Relaxed structures: BaSrTi2O6

Biaxial strain was applied to BaSrTi2O6 in the (100) plane. Positive strain is tensile. The atoms and the rest of the lattice relaxed, so that the only stress is the imposed one.

BaSrTi2O6 (P4/mmm), -1.2% biaxial strain in the (100) plane, relaxed in PBEsol (VASP):
{"group": "Pmmm", "cell": {"a": 3.888, "b": 3.967, "c": 7.771}, "sites": [["Ba", "1f", 0.5, 0.5, 0], ["O", "1a", 0, 0, 0], ["O", "1c", 0, 0, 0.5], ["O", "2r", 0, 0.5, 0.2579], ["O", "2s", 0.5, 0, 0.2568], ["Sr", "1h", 0.5, 0.5, 0.5], ["Ti", "2q", 0, 0, 0.254]]}

BaSrTi2O6 (P4/mmm), +1.2% biaxial strain in the (100) plane, relaxed in PBEsol (VASP):
{"group": "Pmmm", "cell": {"a": 3.905, "b": 3.982, "c": 7.96}, "sites": [["Ba", "1c", 0, 0, 0.5], ["O", "1f", 0.5, 0.5, 0], ["O", "1h", 0.5, 0.5, 0.5], ["O", "2r", 0, 0.5, 0.2433], ["O", "2s", 0.5, 0, 0.2421], ["Sr", "1a", 0, 0, 0], ["Ti", "2t", 0.5, 0.5, 0.2454]]}

BaSrTi2O6 (P4/mmm), +2.4% biaxial strain in the (100) plane, relaxed in PBEsol (VASP):
{"group": "Pmmm", "cell": {"a": 3.878, "b": 4.029, "c": 8.054}, "sites": [["Ba", "1c", 0, 0, 0.5], ["O", "1f", 0.5, 0.5, 0], ["O", "1h", 0.5, 0.5, 0.5], ["O", "2r", 0, 0.5, 0.2438], ["O", "2s", 0.5, 0, 0.2415], ["Sr", "1a", 0, 0, 0], ["Ti", "2t", 0.5, 0.5, 0.245]]}

BaSrTi2O6 (P4/mmm), +2.4% biaxial strain in the (100) plane, other dimensions held, relaxed in PBEsol (VASP):
{"group": "Pmmm", "cell": {"a": 3.935, "b": 4.029, "c": 8.054}, "sites": [["Ba", "1c", 0, 0, 0.5], ["O", "1f", 0.5, 0.5, 0], ["O", "1h", 0.5, 0.5, 0.5], ["O", "2r", 0, 0.5, 0.2433], ["O", "2s", 0.5, 0, 0.242], ["Sr", "1a", 0, 0, 0], ["Ti", "2t", 0.5, 0.5, 0.245]]}
